Relaxed structures: Ca2NiTe4O10Cl2

One point defect at a time was put into Ca2NiTe4O10Cl2: O vacancy (site 5 of 5); Cl vacancy. The perfect cell has 38 atoms. Its lattice was held, and the atoms relaxed.

Ca2NiTe4O10Cl2 (P-1), spin-polarized, relaxed in HSE06:
{"group": "P-1", "cell": {"a": 5.501, "b": 7.185, "c": 8.774, "alpha": 70.78, "beta": 80.02, "gamma": 77.71}, "sites": [["Ca", "2i", 0.1645, 0.0993, 0.6077], ["Cl", "2i", 0.1137, 0.6379, 0.1392], ["Ni", "1a", 0, 0, 0], ["O", "2i", 0.1172, 0.0528, 0.1845], ["O", "2i", 0.1661, 0.7951, 0.5416], ["O", "2i", 0.3355, 0.3972, 0.5245], ["O", "2i", 0.3489, 0.0416, 0.8746], ["O", "2i", 0.4538, 0.1815, 0.3204], ["Te", "2i", 0.3916, 0.1799, 0.1092], ["Te", "2i", 0.393, 0.587, 0.6467]]}

Ca2NiTe4O10Cl2 (P-1), spin-polarized, relaxed in r2SCAN:
{"group": "P-1", "cell": {"a": 5.499, "b": 7.194, "c": 8.71, "alpha": 70.51, "beta": 79.45, "gamma": 77.43}, "sites": [["Ca", "2i", 0.1686, 0.0999, 0.6057], ["Cl", "2i", 0.1126, 0.6397, 0.1428], ["Ni", "1a", 0, 0, 0], ["O", "2i", 0.1112, 0.0559, 0.1843], ["O", "2i", 0.167, 0.7976, 0.5391], ["O", "2i", 0.3321, 0.3992, 0.5247], ["O", "2i", 0.3498, 0.0441, 0.8742], ["O", "2i", 0.4506, 0.1794, 0.3231], ["Te", "2i", 0.3896, 0.5864, 0.6485], ["Te", "2i", 0.3899, 0.1811, 0.108]]}

A neutral O vacancy (site 5 of 5) in Ca2NiTe4O10Cl2 (P-1), 38-atom cell, spin-polarized, relaxed in HSE06:
37
Lattice="-3.9477 7.0333 -0.0371 0.0231 -4.3255 8.27 7.0535 6.996 -0.0991" pbc="T T T"
Ni 1.515 7.089 -0.028
Te 4.194 8.597 0.794
O 5.307 7.089 0.923
Te -1.28 8.822 0.957
O -0.167 7.266 1.113
Cl 3.392 11.919 1.075
Cl 1.808 4.95 1.221
O 2.609 7.925 1.429
O 1.03 0.986 1.474
O 4.834 9.147 2.548
Te 4.494 3.781 2.761
Te -0.964 3.839 2.922
Ca 1.202 7.192 3.107
Ca -0.382 0.326 3.172
O 1.523 9.527 3.598
O 0.116 2.651 3.803
O 5.35 5.397 3.775
O -0.158 5.483 3.924
O 3.244 4.105 4.17
O -2.241 4.212 4.303
O 1.485 0.053 4.44
O 3.061 6.983 4.376
Ca 3.516 9.317 4.853
Ca 1.945 2.374 5.127
Te 4.145 5.774 5.219
Te -1.426 5.877 5.311
O -1.633 0.42 5.577
O -0.175 7.576 5.572
O 2.097 8.865 6.616
O 0.517 1.819 6.78
Cl -0.27 -2.144 7.038
O -2.228 2.544 7.048
Cl 1.35 4.859 6.966
O 3.347 2.645 7.186
Te -1.096 1.104 7.318
Te 4.475 1.142 7.315
Ni 0.07 -4.254 8.238

A neutral O vacancy (site 5 of 5) in Ca2NiTe4O10Cl2 (P-1), 38-atom cell, spin-polarized, relaxed in PBEsol:
37
Lattice="-3.9117 6.9568 -0.022 0.0164 -4.2659 8.0564 7.0683 6.9641 -0.0689" pbc="T T T"
Ni 1.548 7.011 -0.008
Te 4.166 8.518 0.713
O 5.311 6.977 0.894
Te -1.266 8.715 0.884
O -0.191 7.076 1.033
Cl 3.443 11.794 0.967
Cl 1.856 4.87 1.116
O 1.011 0.949 1.45
O 2.606 7.818 1.447
O 4.876 9.062 2.494
Te 4.527 3.769 2.663
Te -0.938 3.808 2.801
Ca -0.422 0.351 3.126
Ca 1.199 7.163 3.1
O 1.607 9.442 3.541
O 0.152 2.614 3.695
O 5.411 5.382 3.716
O -0.098 5.422 3.85
O 3.254 4.09 4.087
O -2.241 4.183 4.198
O 1.478 0.084 4.323
O 3.063 6.943 4.304
Ca 3.616 9.216 4.728
Ca 1.999 2.334 4.972
Te 4.178 5.748 5.169
Te -1.403 5.821 5.238
O -1.653 0.475 5.468
O -0.142 7.556 5.455
O 2.169 8.862 6.451
O 0.559 1.87 6.592
O -2.193 2.656 6.893
Cl -0.309 -2.044 6.997
O 3.376 2.74 7.039
Cl 1.333 4.903 6.985
Te -1.057 1.191 7.245
Te 4.531 1.194 7.213
Ni 0.053 -4.179 8.018

A neutral O vacancy (site 5 of 5) in Ca2NiTe4O10Cl2 (P-1), 38-atom cell, spin-polarized, relaxed in r2SCAN:
37
Lattice="-3.9282 7.024 -0.0535 0.0415 -4.3291 8.1893 7.0699 7.0159 -0.0751" pbc="T T T"
Ni 1.534 7.085 -0.026
Te 4.201 8.608 0.789
O 5.311 7.081 0.937
Te -1.273 8.806 0.939
O -0.168 7.227 1.091
Cl 3.43 11.941 1.087
Cl 1.836 4.972 1.212
O 2.598 7.952 1.425
O 0.999 0.992 1.465
O 4.852 9.15 2.556
Te 4.542 3.79 2.739
Te -0.928 3.833 2.867
Ca 1.203 7.221 3.116
Ca -0.406 0.328 3.167
O 1.583 9.539 3.602
O 0.134 2.641 3.777
O 5.396 5.407 3.763
O -0.114 5.465 3.875
O 3.264 4.133 4.145
O -2.225 4.221 4.249
O 3.094 7.002 4.324
O 1.507 0.067 4.375
Ca 3.592 9.322 4.807
Ca 1.994 2.371 5.058
Te 4.161 5.788 5.198
Te -1.406 5.873 5.257
O -1.605 0.436 5.498
O -0.109 7.588 5.468
O 2.174 8.847 6.556
O 0.574 1.805 6.708
Cl 1.367 4.845 6.895
Cl -0.251 -2.173 6.954
O -2.18 2.565 6.981
O 3.386 2.667 7.115
Te -1.053 1.106 7.258
Te 4.512 1.143 7.256
Ni 0.08 -4.265 8.162

A neutral Cl vacancy in Ca2NiTe4O10Cl2 (P-1), 38-atom cell, spin-polarized, relaxed in HSE06:
37
Lattice="-3.9477 7.0333 -0.0371 0.0231 -4.3255 8.27 7.0535 6.996 -0.0991" pbc="T T T"
Ni 1.581 6.88 -0.015
Ni -3.935 7.031 -0.013
Te -1.271 8.466 0.8
Te 4.099 8.484 0.79
O -0.229 6.925 1.049
O 5.301 7.049 0.966
Cl 3.386 11.875 1.097
O 1.042 0.89 1.5
O 2.594 7.696 1.499
O 3.326 2.141 2.54
O 4.804 9.141 2.542
Te 4.556 3.868 2.838
Te -1.042 3.819 2.88
Ca -0.44 0.363 3.213
Ca 1.067 7.446 3.202
O 1.699 9.73 3.675
O 0.096 2.683 3.757
O -0.19 5.545 3.825
O 5.314 5.508 3.837
O 3.246 4.208 4.202
O -2.234 4.219 4.316
O 1.438 0.05 4.434
O 2.988 7.055 4.369
Ca 3.578 9.335 4.921
Ca 1.959 2.392 5.038
Te -1.398 5.913 5.255
Te 4.037 5.85 5.25
O -0.197 7.686 5.501
O -1.74 0.567 5.628
O 2.144 8.804 6.653
O 0.584 1.737 6.753
Cl 1.359 5.142 6.803
Cl -0.24 -2.164 7.131
O 3.434 2.72 7.202
Te 4.463 1.134 7.277
O -2.091 2.642 7.256
Te -1.026 1.083 7.358

A neutral Cl vacancy in Ca2NiTe4O10Cl2 (P-1), 38-atom cell, spin-polarized, relaxed in PBEsol:
37
Lattice="-3.9117 6.9568 -0.022 0.0164 -4.2659 8.0564 7.0683 6.9641 -0.0689" pbc="T T T"
Ni 0.009 0.012 0.013
Ni 1.609 6.845 -0.025
Te -1.26 8.387 0.72
Te 4.086 8.459 0.719
O 5.284 6.96 0.92
O -0.163 6.815 0.983
Cl 3.447 11.779 1.056
O 2.566 7.637 1.443
O 1.031 0.864 1.475
O 3.328 2.113 2.491
O 4.831 9.058 2.515
Te 4.585 3.851 2.735
Te -1.025 3.799 2.786
Ca -0.468 0.376 3.148
Ca 1.084 7.388 3.169
O 1.77 9.622 3.593
O 0.115 2.646 3.676
O -0.136 5.485 3.761
O 5.374 5.469 3.767
O 3.249 4.195 4.115
O -2.242 4.193 4.238
O 1.425 0.076 4.326
O 3.014 7.023 4.282
Ca 3.647 9.253 4.808
Ca 2.013 2.342 4.852
Te 4.067 5.813 5.189
Te -1.374 5.865 5.201
O -0.164 7.645 5.397
O -1.717 0.581 5.491
O 2.192 8.794 6.503
O 0.662 1.73 6.611
Cl 1.376 5.211 6.818
Cl -0.261 -2.07 7.041
O 3.399 2.801 7.021
O -2.054 2.693 7.082
Te 4.484 1.186 7.193
Te -0.977 1.083 7.256

A neutral Cl vacancy in Ca2NiTe4O10Cl2 (P-1), 38-atom cell, spin-polarized, relaxed in r2SCAN:
37
Lattice="-3.9282 7.024 -0.0535 0.0415 -4.3291 8.1893 7.0699 7.0159 -0.0751" pbc="T T T"
Ni 1.606 6.907 -0.029
Ni -3.919 7.015 -0.034
Te -1.258 8.48 0.781
Te 4.123 8.526 0.788
O -0.188 6.93 1.024
O 5.304 7.053 0.967
Cl 3.43 11.906 1.113
O 1.027 0.897 1.488
O 2.59 7.735 1.468
O 3.309 2.135 2.568
O 4.829 9.148 2.554
Te -0.991 3.823 2.837
Te 4.58 3.879 2.806
Ca -0.448 0.364 3.202
Ca 1.086 7.446 3.188
O 1.731 9.723 3.648
O 0.119 2.671 3.742
O -0.141 5.524 3.791
O 5.355 5.508 3.807
O 3.257 4.236 4.176
O -2.217 4.225 4.265
O 3.027 7.075 4.323
O 1.457 0.053 4.386
Ca 3.628 9.353 4.876
Ca 2.022 2.376 4.953
Te -1.378 5.9 5.222
Te 4.064 5.865 5.225
O -0.141 7.67 5.437
O -1.685 0.569 5.531
O 2.196 8.791 6.597
O 0.644 1.749 6.683
Cl 1.384 5.088 6.796
Cl -0.233 -2.205 7.016
O 3.445 2.744 7.116
O -2.056 2.645 7.163
Te -0.977 1.077 7.28
Te 4.478 1.144 7.252
